Triclinic In6AsP3Sb2 from first principles

This crystal was modelled from B3As2Sb (Imm2; itself made from BAs by substitution) by replacing 75% of the As by P in an ordered pattern, then replacing B by In.

The geometry is from r2SCAN (our DFT code, 500 eV cutoff). Single-point runs followed with the hybrid HSE06 (VASP). Values from PBEsol (our DFT code) follow a separate relaxation.

Computing times, on virtual CPUs of a shared AMD EPYC server
Method | k-points | One run
r2SCAN (our DFT code) | 5×5×4 | 2 min on 2 CPUs
PBEsol (our DFT code) | 5×5×4 | 2.4 min on 1 CPU
mBJ (VASP) | 5×5×4 | not given
LMBJ (VASP) | 5×5×4 | not given
HSE12s (VASP) | 3×3×3 | not given
HSE06 (VASP) | 3×3×3 | not given
One run is the wall time to compute the 12-atom cell from scratch, at fixed geometry with those k-points, plus any analysis of its bands, orbitals and charges, which differs between methods.

Spin-orbit coupling is left out of the properties listed below, though the crystal holds Sb. The formation energy's elemental references include orthorhombic P.

Method | Band gap (eV) | Formation energy (eV/atom) | Volume per atom (Å³) | Bulk modulus (GPa)
r2SCAN | 0.21 | −0.308 | 29.08 | n/a
HSE06 | 0.48 | n/a | n/a | n/a
PBEsol | 0.00 | −0.139 | 28.66 | 55

The r2SCAN gap is so narrow that the bands may be crossed or inverted.

At 0 K, r2SCAN finds no imaginary vibration at the zone centre.

Triclinic, P1 (No. 1), with a = 7.532 Å, b = 7.533 Å, c = 7.534 Å, α = 80.4°, β = 60.0°, γ = 70.5°
In (0.540, 0.365, 0.650), (0.045, 0.867, 0.644), (0.391, 0.891, 0.001), (0.894, 0.389, 0.991), (0.196, 0.364, 0.356), (0.685, 0.875, 0.358)
P (0.171, 0.501, 0.660), (0.668, 0.000, 0.665), (0.330, 0.000, 0.339)
As (0.832, 0.500, 0.337)
Sb (0.999, 0.998, 0.999), (0.498, 0.499, 0.000)